Cubic Ba2CrNbS6 from first principles

Ba2CrNbS6 was derived from Ba2CrNbO6 (Fm-3m) by replacing O by S.

Method
Our DFT code relaxed the cell in r2SCAN, with our DFT code's soft PAW datasets, plane waves to 500 eV, Gaussian smearing of 0.1 eV. A copy was also relaxed with the hybrid HSE06 (our DFT code) and PBEsol (our DFT code).

Computing times, on virtual CPUs of a shared AMD EPYC server
Method | k-points | One run
r2SCAN (our DFT code) | 7×7×7 | 1.7 min on 1 CPU
PBEsol (our DFT code) | 7×7×7 | 67 s on 1 CPU
MS1 (VASP) | 7×7×7 | not given
LAK (VASP) | 7×7×7 | not given
HISS (our DFT code) | 7×7×7 | 66 s on 16 CPUs
HSE06 (our DFT code) | 7×7×7 | 40 s on 16 CPUs
PBEsol+DMFT (w2dynamics) | 6×6×6 | not given
One run is the wall time to compute the 10-atom cell from scratch, at fixed geometry with those k-points, plus any analysis of its bands, orbitals and charges, which differs between methods. DMFT's k-points and times are for primitive cells, which can have fewer atoms, and one run covers its bands and all the iterations of its loop.

A machine-learned potential finds that this structure, once disturbed, distorts and gains at least 21 meV per atom. The formation energy's elemental references include the S8 molecule. Bulk Ba2CrNbS6 was computed with parallel spins. At its relaxed geometry under PBEsol, the lower of two antiparallel starts ends about 85 meV per magnetic atom lower, so the moment, gap and stability given are not the ground state's.

Structure
The crystal is cubic (Fm-3m). Its primitive cell in fractional coordinates:
a, b, c = 6.823, 6.823, 6.823 Å; α, β, γ = 60°, 60°, 60°
S 0.7522 0.2478 0.2478
S 0.2478 0.7522 0.7522
S 0.2478 0.7522 0.2478
S 0.7522 0.2478 0.7522
S 0.2478 0.2478 0.7522
S 0.7522 0.7522 0.2478
Cr 0 0 0
Nb 0.5 0.5 0.5
Ba 0.25 0.25 0.25
Ba 0.75 0.75 0.75

Properties
Band gap (eV): r2SCAN gives 0.04, HSE06 gives 0.46, PBEsol gives 0.00
Formation energy (eV/atom): r2SCAN gives −1.611, HSE06 gives −1.493, PBEsol gives −1.377
Spin moment per atom (μB): r2SCAN gives 0.30, HSE06 gives 0.30, PBEsol gives 0.28
Volume per atom (Å³): r2SCAN gives 22.46, HSE06 gives 22.26, PBEsol gives 21.34

The r2SCAN gap is so narrow that the bands may be crossed or inverted. The hybrid HISS in our DFT code disagrees on the band gap, giving 0.77 eV. Dynamical mean-field theory (PBEsol+DMFT in w2dynamics; U = 5.7 eV and J = 0.7 eV on Cr d; U = 3.1 eV and J = 0.48 eV on Nb d; a static U of 3 eV on S p) describes the paramagnet at 600 K. Such results depend on U and J, and a gap is typically 0.6 eV off. The paramagnet is an insulator, whose states are 19% Cr and Nb d just below the gap and 67% just above. It has a gap of about 0.5 eV and unscreened d moments of up to 3.0 μB.

Stability
At 0 K, r2SCAN finds it unstable in this magnetic order.